Sr2NF (Fd-3m)

The starting structure is a calculated one from the Open Quantum Materials Database.

How was it computed?
Our DFT code relaxed the cell in HSE06, with our DFT code's soft PAW datasets, plane waves to 420 eV, Gaussian smearing of 0.02 eV. A copy was also relaxed with r2SCAN (our DFT code) and the machine-learned potential SevenNet-l3i5.

Computing times, on virtual CPUs of a shared AMD EPYC server
Method | k-points | One run
HSE06 (our DFT code) | 4×4×4 | 42 s on 4 CPUs
HSE06 (VASP) | 2×2×2 | not given
r2SCAN (our DFT code) | 4×4×4 | 32 s on 1 CPU
r2SCAN+D4 (our DFT code) | 4×4×4 | 23 s on 1 CPU
SevenNet-l3i5 | n/a | under 1 s on 1 CPU
One run is the wall time to compute the 16-atom cell from scratch, at fixed geometry with those k-points, plus any analysis of its bands, orbitals and charges, which differs between methods. Semilocal runs correct the energies, forces and stresses of HSE06 (VASP) for a coarse k-mesh, and a single run's time leaves them out.

Where are the atoms?
The crystal is cubic (Fd-3m). Its primitive cell in extended XYZ format, in Å:
16
Lattice="0 5.3304 5.3304 5.3304 0 5.3304 5.3304 5.3304 0" pbc="T T T"
N 6.663 6.663 6.663
N 6.663 3.998 3.998
N 3.998 3.998 6.663
N 3.998 6.663 3.998
F 1.333 1.333 1.333
F 1.333 3.998 3.998
F 3.998 3.998 1.333
F 3.998 1.333 3.998
Sr 9.225 9.225 9.225
Sr 4.101 4.101 4.101
Sr 4.101 6.56 6.56
Sr 9.225 6.766 6.766
Sr 6.766 6.766 9.225
Sr 6.56 6.56 4.101
Sr 6.56 4.101 6.56
Sr 6.766 9.225 6.766

What is known of its stability?
At 0 K, PBEsol in our DFT code finds no imaginary vibration at the zone centre.

What does the calculation predict?
Property | Method and value
Band gap (eV) | HSE06 gives 2.48, r2SCAN gives 1.75
Formation energy (eV/atom) | HSE06 gives −1.881, r2SCAN gives −2.075, SevenNet-l3i5 gives −1.899
Volume per atom (Å³) | HSE06 gives 18.93, r2SCAN gives 18.84, SevenNet-l3i5 gives 19.34
Bulk modulus (GPa) | SevenNet-l3i5 gives 53

In HSE06 the gap is nearly direct; the valence edge is mainly N p; the conduction edge is mainly Sr s and Sr d.

What has been measured?
The measured lattice constant a is 10.692 Å (Wagner, 2002), while HSE06 gives 10.661 Å.